Trigonal SbB2N3 from first principles

This crystal was modelled from AlB2N3 (P3m1; itself made from BN by substitution) by replacing Al by Sb.

How was it computed?
VASP relaxed the cell in rev-vdW-DF2, with PBE PAW potentials (B, N, Sb), a 520 eV cutoff, Gaussian smearing of 0.1 eV.

Computing times, on virtual CPUs of a shared server
Method | k-points | One run
rev-vdW-DF2 (VASP) | 14×14×2 | not given
rSCAN (GPAW) | 14×14×2 | 5.6 min on 6 CPUs
One run is the wall time to compute the 12-atom cell from scratch, at fixed geometry with those k-points, plus any analysis of its bands, orbitals and charges, which differs between methods.

An atom moved by 1.2 Å as the cell relaxed, so its bonds may not be those that it was built with. A machine-learned potential finds that this structure, once disturbed, distorts and gains at least 630 meV per atom. The density of states is a broadened average over interpolated bands, and can be 20% or more from the value at the Fermi level itself.

What does the calculation predict?
Property | rev-vdW-DF2
Formation energy (eV/atom) | −0.010
Volume per atom (Å³) | 11.11
Density of states within 0.4 eV of E_F (states/eV per atom) | 0.10

It has no band gap in rev-vdW-DF2, and the states at the Fermi level are mainly N p and Sb p.

Where are the atoms?
The crystal is trigonal (P3m1). Its primitive cell in extended XYZ format, in Å:
12
Lattice="2.7359 0 0 -1.3679 2.3693 0 0 0 20.5728" pbc="T T T"
B 0 1.58 3.582
B 0 0 6.818
B 0 1.58 9.956
B 0 0 13.193
N 0 1.58 0.735
N 1.368 0.79 3.605
N 0 1.58 6.835
N 1.368 0.79 9.977
N 0 1.58 13.205
N 1.368 0.79 18.674
Sb 0 0 20.103
Sb 0 1.58 16.753